Relaxed structures: NiFe

Films of NiFe with (101) faces were cut to different thicknesses. Each has the bulk's composition, and bare surfaces. Indices refer to the conventional cell of the ordered crystal (P4/mmm). On the cubic axes of the simpler crystal in which Fe and Ni aren't told apart, (101) is of the type {111}. The in-plane lattice was held at the bulk's, and all atoms relaxed.

The (101) surface of NiFe (P4/mmm), 4.1 Å film, spin-polarized, relaxed in PBE:
4
Lattice="4.3706 0 0 0 2.5181 0 0 0 15.0571" pbc="T T F"
Fe 0.901 1.259 6.444
Ni 3.092 0 6.587
Ni 1.304 0 8.47
Fe 3.494 1.259 8.613
